Relaxed structures: YTaC2

In YTaC2, every Y atom was replaced by Sc, La or Lu. Each began in the structure of YTaC2, and the atoms and the lattice relaxed within its symmetry.

YTaC2 (R-3m), relaxed in r2SCAN (our DFT code):
{"group": "R-3m", "cell": {"a": 3.297, "c": 16.768}, "sites": [["C", "6c", 0, 0, 0.2388], ["Ta", "3b", 0, 0, 0.5], ["Y", "3a", 0, 0, 0]]}

YTaC2 (R-3m), relaxed in TM (VASP):
{"group": "R-3m", "cell": {"a": 3.284, "c": 16.699}, "sites": [["C", "6c", 0, 0, 0.2392], ["Ta", "3b", 0, 0, 0.5], ["Y", "3a", 0, 0, 0]]}

YTaC2 (R-3m), relaxed in r2SCAN+SOC (our DFT code):
{"group": "R-3m", "cell": {"a": 3.296, "c": 16.763}, "sites": [["C", "6c", 0, 0, 0.2388], ["Ta", "3b", 0, 0, 0.5], ["Y", "3a", 0, 0, 0]]}

YTaC2 (R-3m), relaxed in HSE12 (our DFT code):
{"group": "R-3m", "cell": {"a": 3.284, "c": 16.718}, "sites": [["C", "6c", 0, 0, 0.2389], ["Ta", "3b", 0, 0, 0.5], ["Y", "3a", 0, 0, 0]]}

YTaC2 (R-3m), relaxed in HSE06 (our DFT code):
{"group": "R-3m", "cell": {"a": 3.286, "c": 16.724}, "sites": [["C", "6c", 0, 0, 0.239], ["Ta", "3b", 0, 0, 0.5], ["Y", "3a", 0, 0, 0]]}

ScTaC2 (R-3m), relaxed in r2SCAN (our DFT code):
{"group": "R-3m", "cell": {"a": 3.193, "c": 15.896}, "sites": [["C", "6c", 0, 0, 0.2446], ["Sc", "3a", 0, 0, 0], ["Ta", "3b", 0, 0, 0.5]]}

ScTaC2 (R-3m), relaxed in LDA (VASP):
{"group": "R-3m", "cell": {"a": 3.155, "c": 15.681}, "sites": [["C", "6c", 0, 0, 0.2454], ["Sc", "3a", 0, 0, 0], ["Ta", "3b", 0, 0, 0.5]]}

ScTaC2 (R-3m), relaxed in r2SCAN+SOC (our DFT code):
{"group": "R-3m", "cell": {"a": 3.192, "c": 15.892}, "sites": [["C", "6c", 0, 0, 0.2446], ["Sc", "3a", 0, 0, 0], ["Ta", "3b", 0, 0, 0.5]]}

ScTaC2 (R-3m), relaxed in HSE12 (our DFT code):
{"group": "R-3m", "cell": {"a": 3.183, "c": 15.843}, "sites": [["C", "6c", 0, 0, 0.2447], ["Sc", "3a", 0, 0, 0], ["Ta", "3b", 0, 0, 0.5]]}

ScTaC2 (R-3m), relaxed in HSE06 (our DFT code):
{"group": "R-3m", "cell": {"a": 3.185, "c": 15.853}, "sites": [["C", "6c", 0, 0, 0.2447], ["Sc", "3a", 0, 0, 0], ["Ta", "3b", 0, 0, 0.5]]}

LaTaC2 (R-3m), relaxed in PBEsol (our DFT code):
{"group": "R-3m", "cell": {"a": 3.317, "c": 17.865}, "sites": [["C", "6c", 0, 0, 0.2322], ["La", "3a", 0, 0, 0], ["Ta", "3b", 0, 0, 0.5]]}

LaTaC2 (R-3m), relaxed in LDA (VASP):
{"group": "R-3m", "cell": {"a": 3.298, "c": 17.813}, "sites": [["C", "6c", 0, 0, 0.2322], ["La", "3a", 0, 0, 0], ["Ta", "3b", 0, 0, 0.5]]}

LaTaC2 (R-3m), relaxed in r2SCAN+SOC (our DFT code):
{"group": "R-3m", "cell": {"a": 3.352, "c": 17.982}, "sites": [["C", "6c", 0, 0, 0.232], ["La", "3a", 0, 0, 0], ["Ta", "3b", 0, 0, 0.5]]}

LaTaC2 (R-3m), relaxed in HSE12 (our DFT code):
{"group": "R-3m", "cell": {"a": 3.351, "c": 17.863}, "sites": [["C", "6c", 0, 0, 0.2324], ["La", "3a", 0, 0, 0], ["Ta", "3b", 0, 0, 0.5]]}

LaTaC2 (R-3m), relaxed in HSE06 (our DFT code):
{"group": "R-3m", "cell": {"a": 3.351, "c": 17.872}, "sites": [["C", "6c", 0, 0, 0.2324], ["La", "3a", 0, 0, 0], ["Ta", "3b", 0, 0, 0.5]]}

LuTaC2 (R-3m), relaxed in PBEsol (our DFT code):
{"group": "R-3m", "cell": {"a": 3.227, "c": 16.169}, "sites": [["C", "6c", 0, 0, 0.2425], ["Lu", "3a", 0, 0, 0], ["Ta", "3b", 0, 0, 0.5]]}

LuTaC2 (R-3m), relaxed in LDA (VASP):
{"group": "R-3m", "cell": {"a": 3.212, "c": 16.094}, "sites": [["C", "6c", 0, 0, 0.2426], ["Lu", "3a", 0, 0, 0], ["Ta", "3b", 0, 0, 0.5]]}

LuTaC2 (R-3m), relaxed in TM (VASP):
{"group": "R-3m", "cell": {"a": 3.236, "c": 16.298}, "sites": [["C", "6c", 0, 0, 0.2423], ["Lu", "3a", 0, 0, 0], ["Ta", "3b", 0, 0, 0.5]]}

LuTaC2 (R-3m), relaxed in r2SCAN+SOC (our DFT code):
{"group": "R-3m", "cell": {"a": 3.248, "c": 16.284}, "sites": [["C", "6c", 0, 0, 0.2421], ["Lu", "3a", 0, 0, 0], ["Ta", "3b", 0, 0, 0.5]]}

LuTaC2 (R-3m), relaxed in HSE12 (our DFT code):
{"group": "R-3m", "cell": {"a": 3.25, "c": 16.369}, "sites": [["C", "6c", 0, 0, 0.2412], ["Lu", "3a", 0, 0, 0], ["Ta", "3b", 0, 0, 0.5]]}

LuTaC2 (R-3m), relaxed in HSE06 (our DFT code):
{"group": "R-3m", "cell": {"a": 3.251, "c": 16.364}, "sites": [["C", "6c", 0, 0, 0.2413], ["Lu", "3a", 0, 0, 0], ["Ta", "3b", 0, 0, 0.5]]}

ScTaC2 (R-3m), held on the lattice of YTaC2, relaxed in r2SCAN (our DFT code):
{"group": "R-3m", "cell": {"a": 3.297, "c": 16.769}, "sites": [["C", "6c", 0, 0, 0.2427], ["Sc", "3a", 0, 0, 0], ["Ta", "3b", 0, 0, 0.5]]}

ScTaC2 (R-3m), held on the lattice of YTaC2, relaxed in PBEsol (our DFT code):
{"group": "R-3m", "cell": {"a": 3.271, "c": 16.628}, "sites": [["C", "6c", 0, 0, 0.2432], ["Sc", "3a", 0, 0, 0], ["Ta", "3b", 0, 0, 0.5]]}

ScTaC2 (R-3m), held on the lattice of YTaC2, relaxed in LDA (VASP):
{"group": "R-3m", "cell": {"a": 3.254, "c": 16.543}, "sites": [["C", "6c", 0, 0, 0.2434], ["Sc", "3a", 0, 0, 0], ["Ta", "3b", 0, 0, 0.5]]}

ScTaC2 (R-3m), held on the lattice of YTaC2, relaxed in r2SCAN+SOC (our DFT code):
{"group": "R-3m", "cell": {"a": 3.296, "c": 16.763}, "sites": [["C", "6c", 0, 0, 0.2426], ["Sc", "3a", 0, 0, 0], ["Ta", "3b", 0, 0, 0.5]]}

ScTaC2 (R-3m), held on the lattice of YTaC2, relaxed in HSE12 (our DFT code):
{"group": "R-3m", "cell": {"a": 3.284, "c": 16.718}, "sites": [["C", "6c", 0, 0, 0.2427], ["Sc", "3a", 0, 0, 0], ["Ta", "3b", 0, 0, 0.5]]}

ScTaC2 (R-3m), held on the lattice of YTaC2, relaxed in HSE06 (our DFT code):
{"group": "R-3m", "cell": {"a": 3.286, "c": 16.724}, "sites": [["C", "6c", 0, 0, 0.2427], ["Sc", "3a", 0, 0, 0], ["Ta", "3b", 0, 0, 0.5]]}
